Relaxed structures: Pt2InAs

In Pt2InAs, every As atom was replaced by P, Sb or Bi. Each began in the structure of Pt2InAs, and the atoms and the lattice relaxed within its symmetry.

Pt2InSb (Pmn21), held on the lattice of Pt2InAs, relaxed in PBEsol (VASP):
{"group": "Pmn2_1", "cell": {"a": 3.703, "b": 6.297, "c": 6.088}, "sites": [["In", "2a", 0, 0.4409, 0.0936], ["Pt", "2a", 0, 0.2579, 0.6752], ["Pt", "2a", 0, 0.7738, 0.8187], ["Sb", "2a", 0, 0.9232, 0.4126]]}
